Relaxed structures: Nb2N

In Nb2N, one Nb atom in 18 was replaced by Ti, V or W. All runs used one cell of 27 atoms, in which the atoms and the lattice relaxed.

Ti substituting for Nb in Nb2N (P-3m1), 1 in 18, relaxed in PBE (VASP):
{"group": "R3m", "cell": {"a": 9.385, "c": 14.542}, "sites": [["N", "9b", 0.2173, 0.1087, 0.1098], ["N", "9b", 0.222, 0.4441, 0.1113], ["N", "9b", 0.2222, 0.4444, 0.4444], ["Nb", "3a", 0, 0, 0.362], ["Nb", "3a", 0, 0, 0.6954], ["Nb", "9b", 0.1099, 0.555, 0.5271], ["Nb", "9b", 0.1108, 0.5554, 0.1938], ["Nb", "9b", 0.1109, 0.2218, 0.1938], ["Nb", "18c", 0.0008, 0.3338, 0.6953], ["Ti", "3a", 0, 0, 0.0303]]}

V substituting for Nb in Nb2N (P-3m1), 1 in 18, relaxed in PBE (VASP):
{"group": "R3m", "cell": {"a": 9.363, "c": 14.519}, "sites": [["N", "9b", 0.2181, 0.109, 0.4427], ["N", "9b", 0.2219, 0.4438, 0.4442], ["N", "9b", 0.2222, 0.4443, 0.7777], ["Nb", "3a", 0, 0, 0.0283], ["Nb", "3a", 0, 0, 0.6946], ["Nb", "9b", 0.1105, 0.2211, 0.5264], ["Nb", "9b", 0.111, 0.5555, 0.862], ["Nb", "9b", 0.1111, 0.5555, 0.527], ["Nb", "18c", 0.0024, 0.335, 0.0283], ["V", "3a", 0, 0, 0.3678]]}

W substituting for Nb in Nb2N (P-3m1), 1 in 18, relaxed in PBE (VASP):
{"group": "R3m", "cell": {"a": 9.394, "c": 14.495}, "sites": [["N", "9b", 0.2219, 0.4437, 0.1107], ["N", "9b", 0.2221, 0.4442, 0.4441], ["N", "9b", 0.2221, 0.1111, 0.1114], ["Nb", "3a", 0, 0, 0.0284], ["Nb", "3a", 0, 0, 0.6948], ["Nb", "9b", 0.1102, 0.2204, 0.1954], ["Nb", "9b", 0.1107, 0.2214, 0.5263], ["Nb", "9b", 0.1109, 0.2218, 0.8599], ["Nb", "18c", 0.0015, 0.3345, 0.0285], ["W", "3a", 0, 0, 0.362]]}

W substituting for Nb in Nb2N (P-3m1), 1 in 18, relaxed in r2SCAN (VASP):
{"group": "R3m", "cell": {"a": 9.326, "c": 14.582}, "sites": [["N", "9b", 0.2219, 0.4439, 0.1107], ["N", "9b", 0.2219, 0.4439, 0.7774], ["N", "9b", 0.2221, 0.111, 0.778], ["Nb", "3a", 0, 0, 0.3608], ["Nb", "3a", 0, 0, 0.6941], ["Nb", "9b", 0.11, 0.2201, 0.8633], ["Nb", "9b", 0.1107, 0.2214, 0.1939], ["Nb", "9b", 0.1108, 0.2217, 0.5273], ["Nb", "18c", 0.0019, 0.3348, 0.6943], ["W", "3a", 0, 0, 0.0275]]}
